Relaxed structures: TaNb2Si6

The Nb and Ta atoms of TaNb2Si6 were arranged in different patterns on the sites that they share. All patterns used one cell of 18 atoms with 6 of these sites, and the atoms and the lattice relaxed.

TaNb2Si6 (C222), relaxed in r2SCAN+rVV10:
{"group": "C222", "cell": {"a": 4.78, "b": 8.281, "c": 6.565}, "sites": [["Nb", "4k", 0.25, 0.25, 0.6678], ["Si", "4g", 0, 0.3417, 0], ["Si", "8l", 0.2377, 0.4203, 0.3336], ["Ta", "2a", 0, 0, 0]]}

TaNb2Si6 (I212121), I212121 order with 67% unlike pairs, relaxed in PBEsol:
{"group": "I2_12_12_1", "cell": {"a": 4.765, "b": 8.258, "c": 13.133}, "sites": [["Nb", "4b", 0.25, 0.4994, 0.5], ["Nb", "4c", 0, 0.25, 0.8327], ["Si", "4b", 0.25, 0.1592, 0.5], ["Si", "4b", 0.25, 0.16, 0], ["Si", "8d", 0.0103, 0.0794, 0.1666], ["Si", "8d", 0.0108, 0.0796, 0.6665], ["Ta", "4c", 0, 0.25, 0.3334]]}

TaNb2Si6 (I212121), I212121 order with 67% unlike pairs, relaxed in r2SCAN+rVV10:
{"group": "I2_12_12_1", "cell": {"a": 4.779, "b": 8.282, "c": 13.13}, "sites": [["Nb", "4b", 0.25, 0.4993, 0.5], ["Nb", "4c", 0, 0.25, 0.8327], ["Si", "4b", 0.25, 0.1583, 0.5], ["Si", "4b", 0.25, 0.1589, 0], ["Si", "8d", 0.0116, 0.0789, 0.1667], ["Si", "8d", 0.0124, 0.0793, 0.6665], ["Ta", "4c", 0, 0.25, 0.3333]]}

TaNb2Si6 (P1), relaxed in r2SCAN:
18
Lattice="4.7882 0.0002 -0.0001 -2.3941 -4.149 -6.5731 2.3945 4.1482 -6.5727" pbc="T T T"
Si 3.534 -0.656 -10.953
Si 1.256 0.656 -10.955
Nb -1.194 -2.072 -8.76
Si 1.257 -0.662 -8.763
Si 3.533 0.658 -8.764
Nb 5.983 2.071 -8.768
Nb 2.393 -4.146 -6.57
Si -0.002 -2.836 -6.573
Si 2.396 -1.313 -6.573
Ta 0.002 -0.004 -6.569
Si 2.393 1.314 -6.574
Si 4.79 2.832 -6.574
Ta 1.194 -2.071 -4.386
Si 3.529 -0.661 -4.382
Si 1.258 0.66 -4.38
Nb 3.594 2.071 -4.385
Si 1.253 -0.654 -2.192
Si 3.534 0.657 -2.191

TaNb2Si6 (P1), relaxed in PBEsol:
18
Lattice="4.7655 0.0003 -0.0001 -2.383 -4.1292 -6.5664 2.3832 4.1284 -6.566" pbc="T T T"
Si 3.524 -0.659 -10.942
Si 1.243 0.656 -10.944
Nb -1.188 -2.062 -8.751
Si 1.244 -0.663 -8.756
Si 3.523 0.659 -8.755
Nb 5.954 2.062 -8.759
Nb 2.381 -4.127 -6.563
Si -0.002 -2.815 -6.568
Si 2.385 -1.316 -6.568
Ta 0.002 -0.003 -6.562
Si 2.381 1.318 -6.568
Si 4.768 2.811 -6.568
Ta 1.188 -2.061 -4.381
Si 3.519 -0.661 -4.376
Si 1.245 0.663 -4.375
Nb 3.577 2.062 -4.381
Si 1.24 -0.655 -2.188
Si 3.525 0.658 -2.188

TaNb2Si6 (P1), relaxed in r2SCAN+rVV10:
18
Lattice="4.7793 0.0003 -0.0001 -2.3897 -4.1415 -6.5651 2.39 4.1407 -6.5648" pbc="T T T"
Si 3.528 -0.655 -10.94
Si 1.254 0.655 -10.941
Si 1.254 -0.661 -8.753
Si 3.527 0.657 -8.754
Nb 5.972 2.067 -8.758
Nb -1.192 -2.068 -8.75
Nb 2.389 -4.139 -6.562
Si -0.002 -2.83 -6.565
Si 2.392 -1.311 -6.565
Ta 0.002 -0.004 -6.561
Si 2.388 1.312 -6.566
Si 4.781 2.827 -6.566
Ta 1.191 -2.067 -4.381
Si 3.523 -0.66 -4.377
Si 1.254 0.66 -4.375
Nb 3.588 2.068 -4.38
Si 1.25 -0.654 -2.19
Si 3.528 0.656 -2.188

TaNb2Si6 (I212121), I212121 order with 33% unlike pairs, relaxed in r2SCAN:
{"group": "I2_12_12_1", "cell": {"a": 4.788, "b": 8.297, "c": 13.146}, "sites": [["Nb", "4a", 0.2495, 0.5, 0.25], ["Nb", "4c", 0, 0.25, 0.5833], ["Si", "8d", 0.0122, 0.0789, 0.9166], ["Si", "8d", 0.0122, 0.0791, 0.4166], ["Si", "8d", 0.25, 0.1585, 0.7501], ["Ta", "4c", 0, 0.25, 0.0827]]}

TaNb2Si6 (I212121), I212121 order with 33% unlike pairs, relaxed in PBEsol:
{"group": "I2_12_12_1", "cell": {"a": 4.765, "b": 8.258, "c": 13.133}, "sites": [["Nb", "4a", 0.2495, 0.5, 0.25], ["Nb", "4c", 0, 0.25, 0.5833], ["Si", "8d", 0.0105, 0.0798, 0.4166], ["Si", "8d", 0.0106, 0.0792, 0.9165], ["Si", "8d", 0.2499, 0.1596, 0.75], ["Ta", "4c", 0, 0.25, 0.0827]]}

TaNb2Si6 (I212121), I212121 order with 33% unlike pairs, relaxed in r2SCAN+rVV10:
{"group": "I2_12_12_1", "cell": {"a": 4.779, "b": 8.282, "c": 13.13}, "sites": [["Nb", "4a", 0.2496, 0.5, 0.25], ["Nb", "4c", 0, 0.25, 0.5833], ["Si", "8d", 0.012, 0.0791, 0.4166], ["Si", "8d", 0.012, 0.079, 0.9166], ["Si", "8d", 0.25, 0.1586, 0.7501], ["Ta", "4c", 0, 0.25, 0.0827]]}
